Relaxed structures: Pt4S6SeTe

In Pt4S6SeTe, every Pt atom was replaced by Zr, Mo or Hf. Each began in the structure of Pt4S6SeTe, and the atoms and the lattice relaxed within its symmetry.

Pt4S6SeTe (P3m1), relaxed in rev-vdW-DF2 (VASP):
{"group": "P3m1", "cell": {"a": 3.665, "c": 19.811}, "sites": [["Pt", "1a", 0, 0, 0.2667], ["Pt", "1a", 0, 0, 0.5028], ["Pt", "1a", 0, 0, 0.7384], ["Pt", "1a", 0, 0, 0.9843], ["S", "1b", "1/3", "2/3", 0.3266], ["S", "1b", "1/3", "2/3", 0.5625], ["S", "1c", "2/3", "1/3", 0.2069], ["S", "1c", "2/3", "1/3", 0.4433], ["S", "1c", "2/3", "1/3", 0.6778], ["S", "1c", "2/3", "1/3", 0.9218], ["Se", "1b", "1/3", "2/3", 0.8057], ["Te", "1b", "1/3", "2/3", 0.0631]]}

Zr4S6SeTe (P3m1), relaxed in rev-vdW-DF2 (VASP):
{"group": "P3m1", "cell": {"a": 3.693, "c": 23.99}, "sites": [["S", "1b", "1/3", "2/3", 0.3195], ["S", "1b", "1/3", "2/3", 0.5606], ["S", "1c", "2/3", "1/3", 0.1988], ["S", "1c", "2/3", "1/3", 0.4402], ["S", "1c", "2/3", "1/3", 0.6814], ["S", "1c", "2/3", "1/3", 0.9311], ["Se", "1b", "1/3", "2/3", 0.8092], ["Te", "1b", "1/3", "2/3", 0.071], ["Zr", "1a", 0, 0, 0.2595], ["Zr", "1a", 0, 0, 0.5004], ["Zr", "1a", 0, 0, 0.7402], ["Zr", "1a", 0, 0, 0.9881]]}

Hf4S6SeTe (P3m1), relaxed in rev-vdW-DF2 (VASP):
{"group": "P3m1", "cell": {"a": 3.656, "c": 24.055}, "sites": [["Hf", "1a", 0, 0, 0.2597], ["Hf", "1a", 0, 0, 0.5005], ["Hf", "1a", 0, 0, 0.7402], ["Hf", "1a", 0, 0, 0.9882], ["S", "1b", "1/3", "2/3", 0.3192], ["S", "1b", "1/3", "2/3", 0.5601], ["S", "1c", "2/3", "1/3", 0.1996], ["S", "1c", "2/3", "1/3", 0.4408], ["S", "1c", "2/3", "1/3", 0.6818], ["S", "1c", "2/3", "1/3", 0.9315], ["Se", "1b", "1/3", "2/3", 0.8084], ["Te", "1b", "1/3", "2/3", 0.07]]}

Zr4S6SeTe (P3m1), held on the lattice of Pt4S6SeTe, relaxed in r2SCAN+rVV10 (VASP):
{"group": "P3m1", "cell": {"a": 3.634, "c": 20.724}, "sites": [["S", "1b", "1/3", "2/3", 0.3266], ["S", "1b", "1/3", "2/3", 0.5667], ["S", "1c", "2/3", "1/3", 0.1924], ["S", "1c", "2/3", "1/3", 0.4333], ["S", "1c", "2/3", "1/3", 0.674], ["S", "1c", "2/3", "1/3", 0.9248], ["Se", "1b", "1/3", "2/3", 0.8154], ["Te", "1b", "1/3", "2/3", 0.0788], ["Zr", "1a", 0, 0, 0.2604], ["Zr", "1a", 0, 0, 0.5001], ["Zr", "1a", 0, 0, 0.7393], ["Zr", "1a", 0, 0, 0.9882]]}

Zr4S6SeTe (P3m1), held on the lattice of Pt4S6SeTe, relaxed in rev-vdW-DF2 (VASP):
{"group": "P3m1", "cell": {"a": 3.665, "c": 19.811}, "sites": [["S", "1b", "1/3", "2/3", 0.3278], ["S", "1b", "1/3", "2/3", 0.5675], ["S", "1c", "2/3", "1/3", 0.1913], ["S", "1c", "2/3", "1/3", 0.4319], ["S", "1c", "2/3", "1/3", 0.6727], ["S", "1c", "2/3", "1/3", 0.9241], ["Se", "1b", "1/3", "2/3", 0.8168], ["Te", "1b", "1/3", "2/3", 0.0807], ["Zr", "1a", 0, 0, 0.261], ["Zr", "1a", 0, 0, 0.4998], ["Zr", "1a", 0, 0, 0.7385], ["Zr", "1a", 0, 0, 0.988]]}
